TaW3S2Se6 (P-6m2)

The starting structure is that of WSe2 (P6_3/mmc), with 1/4 of the Se replaced by S and 1/4 of the W replaced by Ta in one ordered arrangement.

The geometry is from rev-vdW-DF2 (VASP, 500 eV cutoff) under symmetry constraints. Single-point runs followed with the hybrid HSE06+D3(BJ) (VASP).

Computing times, on virtual CPUs of a shared Intel Xeon server
Method | k-points | One run
rev-vdW-DF2 (VASP) | 12×12×2 | not given
r2SCAN+D3(BJ) (GPAW) | 12×12×2 | 5.5 min on 8 CPUs
v2-sregTM (VASP) | 12×12×2 | not given
HSE06+D3(BJ) (VASP) | 12×12×2 | not given
One run is the wall time to compute the 12-atom cell from scratch, at fixed geometry with those k-points, plus any analysis of its bands, orbitals and charges, which differs between methods. HSE06+D3(BJ) (VASP) takes its exact exchange from every second k-point along each axis.

The formation energy's elemental references include the S8 molecule. HSE06+D3(BJ) tends to make a metal's bands too wide and its moments too large, so a GGA is often nearer to measurement. The density of states is a broadened average over interpolated bands, and can be 20% or more from the value at the Fermi level itself.

Property | Method and value
Formation energy (eV/atom) | rev-vdW-DF2 gives −0.695
Volume per atom (Å³) | rev-vdW-DF2 gives 20.30
Density of states within 0.4 eV of E_F (states/eV per atom) | rev-vdW-DF2 gives 0.19, HSE06+D3(BJ) gives 0.13

It has no band gap in rev-vdW-DF2, and the states at the Fermi level are mainly Ta d and Se p. It has none in HSE06+D3(BJ) either. The tight-binding model GFN1-xTB disagrees on the volume per atom, giving 18.28 Å³.

Hexagonal, P-6m2 (No. 187), with a = 3.304 Å, c = 25.772 Å
S 2i (2/3, 1/3, 0.3136)
Se 2h (1/3, 2/3, 0.4327), 2i (2/3, 1/3, 0.1888), 2h (1/3, 2/3, 0.0654)
Ta 1f (2/3, 1/3, 1/2)
W 2h (1/3, 2/3, 0.2546), 1e (2/3, 1/3, 0)